Crystal record: PdCo3 (R-3m)

PdCo3 was modelled from PdNi3 (R-3m; itself made from Ni by substitution) by replacing Ni by Co.

VASP relaxed the cell in PBEsol, with PBE PAW potentials (Co, Pd), a 450 eV cutoff, Gaussian smearing of 0.1 eV. A copy was also relaxed with the machine-learned potential MACE-MPA-0.

Computing times, on virtual CPUs of a shared server
Method | k-points | One run
PBEsol (VASP) | 16×16×16 | 2.5 min on 8 CPUs
MACE-MPA-0 | n/a | under 1 s on 1 CPU
One run is the wall time to compute the 4-atom cell from scratch, at fixed geometry with those k-points, plus any analysis of its bands, orbitals and charges, which differs between methods.

The density of states is a broadened average over interpolated bands, and can be 20% or more from the value at the Fermi level itself. The Fermi velocity is from interpolated bands, which at times puts it 10 to 20% too low. The spins were started parallel, and another order may lie lower.

The crystal is trigonal (R-3m). Its primitive cell in POSCAR format:
PdCo3
1.0
-2.5597 0 0
1.2798 -2.2168 0
1.2798 0.7389 8.1945
Co Pd
3 1
Direct
0.49 0.245 0.7349
0.51 0.755 0.2651
0 0.5 0.5
0 0 0

At 0 K, MACE-MPA-0 finds no imaginary vibration in a supercell of 64 atoms. In PBEsol it is unstable against its elements.

Property | Method and value
Formation energy (eV/atom) | PBEsol gives 0.098, MACE-MPA-0 gives 0.088
Spin moment per atom (μB) | PBEsol gives 1.35
Volume per atom (Å³) | PBEsol gives 11.62, MACE-MPA-0 gives 12.22
Bulk modulus (GPa) | MACE-MPA-0 gives 188
Density of states at E_F (states/eV per atom) | PBEsol gives 1.12
Mean Fermi velocity (10⁵ m/s) | PBEsol gives 2.9

It has no band gap in PBEsol, and the states at the Fermi level are mainly Co d.